Relaxed structures: HfZrO4

Films of HfZrO4 with (010) faces were cut to different thicknesses. Each has the bulk's composition, and bare surfaces. Indices refer to the conventional cell of the ordered crystal (Pc). The in-plane lattice was held at the bulk's, and all atoms relaxed.

HfZrO4 (Pc), relaxed in PBEsol (Quantum ESPRESSO):
{"group": "Pc", "cell": {"a": 5.035, "b": 5.239, "c": 5.056, "beta": 90.27}, "sites": [["Hf", "2a", 0.7306, 0.2173, 0.2415], ["O", "2a", 0.0705, 0.3819, 0.3778], ["O", "2a", 0.463, 0.0168, 0.4915], ["O", "2a", 0.5414, 0.4837, 0.9891], ["O", "2a", 0.9291, 0.116, 0.8837], ["Zr", "2a", 0.2654, 0.2817, 0.7425]]}

The (010) surface of HfZrO4 (Pc), 5.2 Å film, relaxed in PBEsol (Quantum ESPRESSO):
12
Lattice="5.0556 0.0043 0 -0.0283 5.035 0 0 0 18.0619" pbc="T T F"
O 4.759 0.012 6.781
O 2.349 2.511 6.781
Zr 1.026 1.26 7.623
Hf 3.54 3.779 7.782
O 4.928 2.565 8.583
O 2.151 4.993 8.583
O 2.4 2.563 9.478
O 4.679 4.996 9.478
Hf 1.012 3.777 10.28
Zr 3.554 1.262 10.439
O 2.231 0.01 11.28
O 4.876 2.513 11.28

The (010) surface of HfZrO4 (Pc), 10.5 Å film, relaxed in PBEsol (Quantum ESPRESSO):
24
Lattice="5.0556 0.0043 0 -0.0283 5.035 0 0 0 23.2921" pbc="T T F"
O 4.713 0.03 6.612
O 2.396 2.494 6.611
Zr 1.027 1.26 7.391
Hf 3.54 3.779 7.662
O -0.013 2.613 8.393
O 2.037 4.941 8.393
O 2.536 2.595 9.34
O 4.543 4.963 9.341
Hf 1.012 3.777 10.002
Zr 3.554 1.262 10.491
O 1.992 0.092 11.159
O 0.059 2.428 11.159
O 4.52 0.094 12.134
O 2.587 2.43 12.133
Zr 1.026 1.26 12.801
Hf 3.54 3.779 13.29
O 0.008 2.592 13.952
O 2.015 4.961 13.951
O 2.514 2.615 14.899
O 4.565 4.943 14.899
Hf 1.012 3.777 15.63
Zr 3.554 1.262 15.901
O 2.185 0.028 16.68
O 4.923 2.496 16.681

The (010) surface of HfZrO4 (Pc), 15.7 Å film, relaxed in PBEsol (Quantum ESPRESSO):
36
Lattice="5.0556 0.0043 0 -0.0283 5.035 0 0 0 28.5222" pbc="T T F"
O 2.463 2.498 6.639
O 4.83 0.023 6.809
Zr 1.177 1.3 7.556
Hf 3.628 3.745 7.753
O 2.089 4.842 8.449
O 4.968 2.446 8.665
O 2.425 2.436 9.225
O 4.542 4.809 9.521
Hf 1.139 3.72 10.155
Zr 3.663 1.321 10.438
O 1.942 0.311 11.059
O 4.915 2.7 11.427
O 2.379 2.711 11.801
O 4.449 0.32 12.203
Zr 1.148 1.341 12.794
Hf 3.654 3.712 13.101
O 1.917 4.745 13.694
O 4.93 2.384 14.101
O 2.402 2.382 14.421
O 4.445 4.747 14.828
Hf 1.126 3.71 15.421
Zr 3.676 1.343 15.729
O 1.921 0.317 16.32
O 4.907 2.713 16.721
O 2.387 2.698 17.095
O 4.47 0.313 17.463
Zr 1.135 1.319 18.084
Hf 3.667 3.722 18.368
O 2.014 4.807 19.001
O 4.953 2.438 19.297
O 2.44 2.443 19.857
O 4.617 4.844 20.074
Hf 1.1 3.743 20.769
Zr 3.705 1.302 20.966
O 2.303 0.021 21.714
O 4.991 2.5 21.883
